Relaxed structures: MgSiO3

One point defect at a time was put into MgSiO3: O vacancy (3-fold site); Si vacancy. The perfect cell has 40 atoms. Its lattice was held, and the atoms relaxed.

A neutral O vacancy (3-fold site) in MgSiO3 (Pnma), 40-atom cell, relaxed in PBEsol (VASP):
39
Lattice="-4.9441 0 -4.7888 4.9441 0 -4.7888 0 -6.9169 0" pbc="T T T"
O -1.477 -3.08 -8.128
O -1.478 -0.365 -8.118
O -0.164 -5.192 -7.692
Si 0.011 -3.459 -7.19
Mg 2.196 -1.724 -7.243
Si -0.001 -0.006 -7.187
Mg -2.182 -5.187 -7.105
O 0.179 -1.726 -6.685
O 1.475 -6.547 -6.248
O 1.492 -3.828 -6.246
O -0.997 -6.539 -5.731
O 3.938 -6.526 -5.737
O -1.001 -3.825 -5.728
O 3.973 -3.805 -5.704
O -2.298 -1.713 -5.301
O 2.654 -1.726 -5.281
Mg -4.663 -5.197 -4.869
Mg 0.278 -5.19 -4.86
Si 2.47 -3.456 -4.787
Si -2.508 -3.444 -4.772
Si -2.475 -0.003 -4.794
Si 2.483 -0.002 -4.789
Mg 4.708 -1.833 -4.695
Mg -0.287 -1.731 -4.716
O -2.663 -5.194 -4.287
O 2.3 -5.182 -4.289
O 0.991 -3.081 -3.854
O -3.948 -0.419 -3.851
O 0.994 -0.367 -3.85
O -1.486 -3.077 -3.323
O -1.477 -0.37 -3.337
O -0.183 -5.18 -2.894
Mg 2.184 -1.719 -2.476
Si -0.005 -6.914 -2.391
Si -0.001 -3.455 -2.397
Mg -2.199 -5.192 -2.33
O 0.172 -1.722 -1.892
O 1.469 -6.534 -1.454
O 1.471 -3.825 -1.469

A neutral Si vacancy in MgSiO3 (Pnma), 40-atom cell, spin-polarized, relaxed in PBEsol (VASP):
39
Lattice="-4.9441 0 -4.7888 4.9441 0 -4.7888 0 -6.9169 0" pbc="T T T"
O 0.871 -0.416 -8.582
O -1.459 -3.05 -8.139
O -1.522 -0.34 -8.099
O -0.151 -5.154 -7.722
Mg 2.155 -1.629 -7.324
Si 0 -3.458 -7.183
Si 0 0 -7.183
Mg -2.155 -5.288 -7.042
O 0.151 -1.763 -6.644
O 1.522 -6.577 -6.268
O 1.459 -3.867 -6.228
O -0.871 -6.501 -5.785
O -1.027 -3.899 -5.754
O 3.936 -6.555 -5.7
O 3.957 -3.842 -5.728
O -2.255 -1.904 -5.41
O 2.648 -1.736 -5.306
Mg -4.517 -5.433 -4.848
Mg 0.303 -5.158 -4.832
Si -2.472 -3.458 -4.789
Si 2.472 -3.458 -4.789
Si 2.472 0 -4.789
Mg 4.642 -1.759 -4.746
Mg -0.427 -1.484 -4.73
O 2.296 -5.181 -4.272
O -2.689 -5.013 -4.167
O 1.008 -0.362 -3.877
O 0.987 -3.074 -3.849
O -3.917 -3.018 -3.823
O -1.451 -3.017 -3.327
O -1.381 -0.443 -3.249
O -0.222 -5.174 -2.917
Mg 2.182 -1.698 -2.503
Si 0 -3.458 -2.394
Si 0 0 -2.394
Mg -2.182 -5.219 -2.286
O 0.222 -1.742 -1.872
O 1.381 -6.474 -1.54
O 1.451 -3.9 -1.462
